Monoclinic Eu6STe5 from first principles

This crystal was modelled from Pb6STe5 (C2/m; itself made from PbTe by substitution) by replacing Pb by Eu.

How was it computed?
Our DFT code relaxed the cell in PBEsol, with our DFT code's soft PAW datasets, plane waves to 420 eV, Gaussian smearing of 0.1 eV. That geometry also served for r2SCAN (VASP). A copy was also relaxed with the machine-learned potential MACE-MPA-0.

Computing times, on virtual CPUs of a shared Intel Xeon server
Method | k-points | One run
PBEsol (our DFT code) | 7×4×7 | 3.1 min on 16 CPUs
r2SCAN (VASP) | 7×4×7 | not given
HSE06 (our DFT code) | 7×4×7 | 18 min on 16 CPUs
MACE-MPA-0 | n/a | under 1 s on 1 CPU
One run is the wall time to compute the 12-atom cell from scratch, at fixed geometry with those k-points, plus any analysis of its bands, orbitals and charges, which differs between methods.

The formation energy's elemental references include the S8 molecule. PBEsol: Without U the 4f levels lie too near the Fermi level. r2SCAN: Without U the 4f levels lie too near the Fermi level. Bulk Eu6STe5 was computed with parallel spins. At its relaxed geometry under PBEsol, the lower of two antiparallel starts ends about 25 meV per magnetic atom higher, and no other order was tried.

Where are the atoms?
The crystal is monoclinic (C2/m). Its primitive cell in extended XYZ format, in Å:
12
Lattice="0 4.4295 0 -2.559 0 7.264 11.5344 -2.2148 0.0066" pbc="T T T"
S 0 0 0
Te 3.854 2.215 0.02
Te 5.122 0 7.25
Te -1.28 2.215 3.632
Te 2.447 0 3.58
Te 6.528 2.215 3.691
Eu -0.128 0 5.549
Eu 3.831 2.215 5.381
Eu 7.824 0 5.633
Eu 1.151 2.215 1.637
Eu 5.144 0 1.89
Eu 9.103 2.215 1.721

What is known of its stability?
At 0 K, MACE-MPA-0 finds no imaginary vibration in a supercell of 48 atoms.

What does the calculation predict?
Method | Formation energy (eV/atom) | Spin moment per atom (μB) | Volume per atom (Å³) | Bulk modulus (GPa)
PBEsol | −1.779 | 3.49 | 30.93 | n/a
MACE-MPA-0 | −1.762 | n/a | 33.13 | 40
r2SCAN | n/a | 3.50 | n/a | n/a

It has no band gap in PBEsol, and the states at the Fermi level are mainly Eu f.